Relaxed structures: Ta2Nb3CN4

Films of Ta2Nb3CN4 with (110) faces were cut to different thicknesses. Each has the bulk's composition, and bare surfaces. Indices refer to the conventional cell of the ordered crystal (I4/mmm). The in-plane lattice was held at the bulk's, and all atoms relaxed.

The (110) surface of Ta2Nb3CN4 (I4/mmm), 4.4 Å film, relaxed in PBEsol:
20
Lattice="4.3815 0 0 -2.1907 11.0757 0 0 0 15.1907" pbc="T T F"
C 2.191 0 6.326
N 0 2.256 6.427
N 2.191 4.423 6.391
N 0 6.653 6.391
N 2.191 8.82 6.427
Nb 0 0 6.604
Nb 2.191 2.152 6.623
Ta 0 4.46 6.638
Ta 2.191 6.616 6.638
Nb 0 8.924 6.623
Nb 2.191 0 8.587
Nb 0 2.152 8.568
Ta 2.191 4.46 8.553
Ta 0 6.616 8.553
Nb 2.191 8.924 8.568
N 2.191 2.256 8.764
N 0 4.423 8.8
N 2.191 6.653 8.8
N 0 8.82 8.764
C 0 0 8.865

The (110) surface of Ta2Nb3CN4 (I4/mmm), 6.6 Å film, relaxed in PBEsol:
30
Lattice="4.3815 0 0 -2.1907 11.0757 0 0 0 17.3814" pbc="T T F"
C 2.191 0 6.311
N 0 2.277 6.439
N 2.191 4.415 6.381
N 0 6.661 6.381
N 2.191 8.799 6.439
Nb 0 0 6.613
Nb 2.191 2.135 6.616
Nb 0 8.94 6.616
Ta 0 4.516 6.69
Ta 2.191 6.559 6.69
C 0 0 8.691
Nb 2.191 0 8.691
Nb 0 2.104 8.691
N 2.191 2.301 8.691
N 0 4.237 8.691
Ta 2.191 4.47 8.691
Ta 0 6.605 8.691
N 2.191 6.838 8.691
N 0 8.775 8.691
Nb 2.191 8.972 8.691
Ta 0 4.516 10.692
Ta 2.191 6.559 10.692
Nb 0 0 10.768
Nb 2.191 2.135 10.766
Nb 0 8.94 10.766
N 0 2.277 10.942
N 2.191 8.799 10.942
N 2.191 4.415 11.001
N 0 6.661 11.001
C 2.191 0 11.07

The (110) surface of Ta2Nb3CN4 (I4/mmm), 8.8 Å film, relaxed in PBEsol:
40
Lattice="4.3815 0 0 -2.1907 11.0757 0 0 0 19.5722" pbc="T T F"
C 2.191 0 6.339
N 0 2.256 6.331
N 2.191 4.475 6.308
N 0 6.601 6.308
N 2.191 8.819 6.331
Nb 0 0 6.574
Nb 2.191 2.18 6.629
Nb 0 8.895 6.629
Ta 0 4.434 6.661
Ta 2.191 6.642 6.661
C 0 0 8.65
Nb 0 2.202 8.582
Ta 2.191 4.401 8.59
Ta 0 6.675 8.59
Nb 2.191 8.874 8.582
Nb 2.191 0 8.708
N 2.191 2.221 8.733
N 0 8.855 8.733
N 0 4.469 8.759
N 2.191 6.607 8.759
N 0 2.221 10.839
N 2.191 4.469 10.813
N 0 6.607 10.813
N 2.191 8.855 10.839
Nb 0 0 10.864
C 2.191 0 10.922
Nb 2.191 2.202 10.99
Ta 0 4.401 10.982
Ta 2.191 6.675 10.982
Nb 0 8.874 10.99
Nb 0 2.18 12.943
Ta 2.191 4.434 12.911
Ta 0 6.642 12.911
Nb 2.191 8.895 12.943
Nb 2.191 0 12.998
C 0 0 13.233
N 2.191 2.256 13.241
N 0 8.819 13.241
N 0 4.475 13.264
N 2.191 6.601 13.264
